Relaxed structures: Y2In3AlN6

In Y2In3AlN6, every Al atom was replaced by B or Ga. Each began in the structure of Y2In3AlN6, and the atoms and the lattice relaxed within its symmetry.

Y2In3BN6 (Cm), unstable to distortion according to a learned potential, relaxed in r2SCAN (VASP):
{"group": "Cm", "cell": {"a": 12.355, "b": 3.334, "c": 9.044, "beta": 110.26}, "sites": [["B", "2a", 0.1063, 0.5, 0.7131], ["In", "2a", 0.0402, 0, 0.9533], ["In", "2a", 0.1745, 0.5, 0.3057], ["In", "2a", 0.4739, 0.5, 0.4374], ["N", "2a", 0.0409, 0.5, 0.8079], ["N", "2a", 0.1317, 0, 0.6469], ["N", "2a", 0.1876, 0, 0.1581], ["N", "2a", 0.3269, 0.5, 0.513], ["N", "2a", 0.3569, 0.5, 0.9145], ["N", "2a", 0.4951, 0, 0.2974], ["Y", "2a", 0.3259, 0, 0.6803], ["Y", "2a", 0.3402, 0, 0.0726]]}

Y2In3BN6 (Cm), unstable to distortion according to a learned potential, relaxed in PBEsol (VASP):
{"group": "Cm", "cell": {"a": 12.293, "b": 3.31, "c": 8.997, "beta": 110.39}, "sites": [["B", "2a", 0.1079, 0.5, 0.7125], ["In", "2a", 0.0393, 0, 0.9533], ["In", "2a", 0.1747, 0.5, 0.3066], ["In", "2a", 0.4739, 0.5, 0.4377], ["N", "2a", 0.0405, 0.5, 0.807], ["N", "2a", 0.1324, 0, 0.6482], ["N", "2a", 0.1878, 0, 0.158], ["N", "2a", 0.3275, 0.5, 0.5142], ["N", "2a", 0.3548, 0.5, 0.913], ["N", "2a", 0.495, 0, 0.2962], ["Y", "2a", 0.3266, 0, 0.681], ["Y", "2a", 0.3396, 0, 0.0722]]}

Y2In3GaN6 (Cm), relaxed in PBEsol (VASP):
{"group": "Cm", "cell": {"a": 11.75, "b": 3.535, "c": 9.832, "beta": 114.67}, "sites": [["Ga", "2a", 0.334, 0, 0.2297], ["In", "2a", 0.3352, 0, 0.7269], ["In", "2a", 0.4942, 0.5, 0.0674], ["In", "2a", 0.4995, 0.5, 0.5535], ["N", "2a", 0.001, 0.5, 0.6842], ["N", "2a", 0.1702, 0, 0.5201], ["N", "2a", 0.1733, 0, 0.0488], ["N", "2a", 0.3359, 0.5, 0.8544], ["N", "2a", 0.3399, 0.5, 0.3368], ["N", "2a", 0.4807, 0, 0.1859], ["Y", "2a", 0.1674, 0.5, 0.3852], ["Y", "2a", 0.1684, 0.5, 0.9074]]}
